Relaxed structures: Hf2ZrC3

In Hf2ZrC3, every Hf atom was replaced by Ti or Ta. Each began in the structure of Hf2ZrC3, and the atoms and the lattice relaxed within its symmetry.

Hf2ZrC3 (I4/mmm), relaxed in PBEsol (VASP):
{"group": "I4/mmm", "cell": {"a": 3.272, "c": 13.883}, "sites": [["C", "2a", 0, 0, 0], ["C", "4e", 0, 0, 0.3323], ["Hf", "4e", 0, 0, 0.1671], ["Zr", "2b", 0, 0, 0.5]]}

Ti2ZrC3 (I4/mmm), relaxed in PBEsol (VASP):
{"group": "I4/mmm", "cell": {"a": 3.148, "c": 13.261}, "sites": [["C", "2a", 0, 0, 0], ["C", "4e", 0, 0, 0.328], ["Ti", "4e", 0, 0, 0.1702], ["Zr", "2b", 0, 0, 0.5]]}

Ta2ZrC3 (I4/mmm), relaxed in PBEsol (VASP):
{"group": "I4/mmm", "cell": {"a": 3.193, "c": 13.51}, "sites": [["C", "2a", 0, 0, 0], ["C", "4e", 0, 0, 0.3303], ["Ta", "4e", 0, 0, 0.1665], ["Zr", "2b", 0, 0, 0.5]]}

Ta2ZrC3 (I4/mmm), held on the lattice of Hf2ZrC3, relaxed in PBEsol (VASP):
{"group": "I4/mmm", "cell": {"a": 3.272, "c": 13.883}, "sites": [["C", "2a", 0, 0, 0], ["C", "4e", 0, 0, 0.3297], ["Ta", "4e", 0, 0, 0.167], ["Zr", "2b", 0, 0, 0.5]]}
